Relaxed structures: CaZrNi2Sb2

In CaZrNi2Sb2, every Ca atom was replaced by Mg, Sr or Ba. Each began in the structure of CaZrNi2Sb2, and the atoms and the lattice relaxed within its symmetry.

CaZrNi2Sb2 (R3m), relaxed in LDA (SIESTA):
{"group": "R3m", "cell": {"a": 4.296, "c": 21.306}, "sites": [["Ca", "3a", 0, 0, 0.75], ["Ni", "3a", 0, 0, 0.1329], ["Ni", "3a", 0, 0, 0.6199], ["Sb", "3a", 0, 0, 0.5], ["Sb", "3a", 0, 0, 0.9989], ["Zr", "3a", 0, 0, 0.2483]]}

MgZrNi2Sb2 (R3m), relaxed in PBEsol (VASP):
{"group": "R3m", "cell": {"a": 4.265, "c": 21.031}, "sites": [["Mg", "3a", 0, 0, 0.7508], ["Ni", "3a", 0, 0, 0.1275], ["Ni", "3a", 0, 0, 0.6227], ["Sb", "3a", 0, 0, 0.0026], ["Sb", "3a", 0, 0, 0.4976], ["Zr", "3a", 0, 0, 0.2489]]}

MgZrNi2Sb2 (R3m), relaxed in LDA (SIESTA):
{"group": "R3m", "cell": {"a": 4.219, "c": 20.823}, "sites": [["Mg", "3a", 0, 0, 0.7508], ["Ni", "3a", 0, 0, 0.1277], ["Ni", "3a", 0, 0, 0.6224], ["Sb", "3a", 0, 0, 0.003], ["Sb", "3a", 0, 0, 0.4972], ["Zr", "3a", 0, 0, 0.2489]]}

SrZrNi2Sb2 (R3m), relaxed in r2SCAN (VASP):
{"group": "R3m", "cell": {"a": 4.382, "c": 24.071}, "sites": [["Ni", "3a", 0, 0, 0.3849], ["Ni", "3a", 0, 0, 0.8514], ["Sb", "3a", 0, 0, 0.0129], ["Sb", "3a", 0, 0, 0.4947], ["Sr", "3a", 0, 0, 0.2532], ["Zr", "3a", 0, 0, 0.7529]]}

SrZrNi2Sb2 (R3m), relaxed in PBEsol (VASP):
{"group": "R3m", "cell": {"a": 4.346, "c": 23.686}, "sites": [["Ni", "3a", 0, 0, 0.3841], ["Ni", "3a", 0, 0, 0.8535], ["Sb", "3a", 0, 0, 0.0121], ["Sb", "3a", 0, 0, 0.4947], ["Sr", "3a", 0, 0, 0.2529], ["Zr", "3a", 0, 0, 0.7528]]}

SrZrNi2Sb2 (R3m), relaxed in LDA (SIESTA):
{"group": "R3m", "cell": {"a": 4.294, "c": 23.264}, "sites": [["Ni", "3a", 0, 0, 0.384], ["Ni", "3a", 0, 0, 0.8543], ["Sb", "3a", 0, 0, 0.0107], ["Sb", "3a", 0, 0, 0.4954], ["Sr", "3a", 0, 0, 0.2528], ["Zr", "3a", 0, 0, 0.7527]]}

BaZrNi2Sb2 (R3m), relaxed in PBEsol (VASP):
{"group": "R3m", "cell": {"a": 4.341, "c": 25.244}, "sites": [["Ba", "3a", 0, 0, 0.7462], ["Ni", "3a", 0, 0, 0.1525], ["Ni", "3a", 0, 0, 0.6133], ["Sb", "3a", 0, 0, 0.5089], ["Sb", "3a", 0, 0, 0.9823], ["Zr", "3a", 0, 0, 0.2469]]}

BaZrNi2Sb2 (R3m), relaxed in LDA (SIESTA):
{"group": "R3m", "cell": {"a": 4.282, "c": 25.039}, "sites": [["Ba", "3a", 0, 0, 0.7458], ["Ni", "3a", 0, 0, 0.1529], ["Ni", "3a", 0, 0, 0.6128], ["Sb", "3a", 0, 0, 0.5085], ["Sb", "3a", 0, 0, 0.983], ["Zr", "3a", 0, 0, 0.247]]}

BaZrNi2Sb2 (R3m), held on the lattice of CaZrNi2Sb2, relaxed in r2SCAN (VASP):
{"group": "R3m", "cell": {"a": 4.38, "c": 22.07}, "sites": [["Ba", "3a", 0, 0, 0.2522], ["Ni", "3a", 0, 0, 0.3824], ["Ni", "3a", 0, 0, 0.8577], ["Sb", "3a", 0, 0, 0.0122], ["Sb", "3a", 0, 0, 0.494], ["Zr", "3a", 0, 0, 0.7514]]}

BaZrNi2Sb2 (R3m), held on the lattice of CaZrNi2Sb2, relaxed in PBEsol (VASP):
{"group": "R3m", "cell": {"a": 4.346, "c": 21.721}, "sites": [["Ba", "3a", 0, 0, 0.2517], ["Ni", "3a", 0, 0, 0.3814], ["Ni", "3a", 0, 0, 0.8604], ["Sb", "3a", 0, 0, 0.0109], ["Sb", "3a", 0, 0, 0.4943], ["Zr", "3a", 0, 0, 0.7512]]}

BaZrNi2Sb2 (R3m), held on the lattice of CaZrNi2Sb2, relaxed in LDA (SIESTA):
{"group": "R3m", "cell": {"a": 4.296, "c": 21.304}, "sites": [["Ba", "3a", 0, 0, 0.7484], ["Ni", "3a", 0, 0, 0.1391], ["Ni", "3a", 0, 0, 0.6188], ["Sb", "3a", 0, 0, 0.5051], ["Sb", "3a", 0, 0, 0.9896], ["Zr", "3a", 0, 0, 0.2489]]}
